Computed properties of CdZn5Te6 (R3m)

CdZn5Te6 was built from CdZn5S6 (R3m; itself made from ZnS by substitution) by replacing S by Te.

Method
The geometry is from r2SCAN (our DFT code, 500 eV cutoff) under symmetry constraints. Single-point runs followed with the hybrid HSE06 (our DFT code).

Computing times, on virtual CPUs of a shared AMD EPYC server
Method | k-points | One run
r2SCAN (our DFT code) | 6×6×6 | 3.1 min on 1 CPU
r2SCAN+rVV10 (our DFT code) | 6×6×6 | 45 s on 2 CPUs
DD-RSH-CAM (our DFT code) | 4×4×4 | 72 s on 6 CPUs
HSE06 (our DFT code) | 4×4×4 | 98 s on 6 CPUs
One run is the wall time to compute the 12-atom cell from scratch, at fixed geometry with those k-points, plus any analysis of its bands, orbitals and charges, which differs between methods. One run of DD-RSH-CAM (our DFT code) leaves out the run for its permittivity. Semilocal runs correct the energies, forces and stresses of HSE06 (our DFT code) for a coarse k-mesh, and a single run's time leaves them out.

Spin-orbit coupling is left out of the properties listed below, though the crystal holds Te. For the thermal conductivity, force constants were fitted to randomly displaced supercells, with k-meshes of their own, for the phonons' Boltzmann equation with three-phonon, four-phonon and isotope scattering. The crystal is perfect, ordered and at its 0 K volume, and conduction and scattering by electrons are left out. With r2SCAN or PBEsol, half of about 90 measured crystals came within a fifth and nine in ten within a factor of 2, not counting the softest and most anharmonic, for which no value is given. A random alloy can conduct several times less than an ordered one, and tens of times less if its masses differ widely. A learned potential lacks long-range dipole forces, and is typically 10 to 25% from DFT. The HSE06 k-mesh is coarse, which can put its gap about 0.05 eV off.

Structure
data_CdZn5Te6
_symmetry_space_group_name_H-M 'R3m'
_symmetry_Int_Tables_number 160
_cell_length_a 4.367
_cell_length_b 4.367
_cell_length_c 64.604
_cell_angle_alpha 90
_cell_angle_beta 90
_cell_angle_gamma 120
loop_
_atom_site_label
_atom_site_fract_x
_atom_site_fract_y
_atom_site_fract_z
Te1 0 0 0.4046
Te2 0 0 0.9554
Te3 0 0 0.5678
Te4 0 0 0.7925
Te5 0 0 0.6837
Te6 0 0 0.1801
Zn1 0 0 0.4457
Zn2 0 0 0.8334
Zn3 0 0 0.6087
Zn4 0 0 0.7246
Zn5 0 0 0.2211
Cd1 0 0 0.9991

Properties
Property | Method and value
Band gap (eV) | r2SCAN gives 1.46, HSE06 gives 1.89
Formation energy (eV/atom) | r2SCAN gives −0.551
Volume per atom (Å³) | r2SCAN gives 29.63
Mean lattice thermal conductivity at 300 K (W/(m K)) | r2SCAN gives 7.19

In r2SCAN the gap is direct; the valence edge is mainly Te p; the conduction edge is mainly Zn s and Te s. vdW-DF2 typically makes a semiconductor's gap 1.0 eV too narrow. VdW-DF2 in the program VASP disagrees on the band gap, giving 0.18 eV. The machine-learned potential PET-OMat-S+D3(BJ) disagrees on the mean lattice thermal conductivity at 300 K, giving 4.55 W/(m K).

Stability
At 0 K, r2SCAN finds no imaginary vibration at the zone centre, though PBEsol in our DFT code finds a vibration that is very soft or unstable.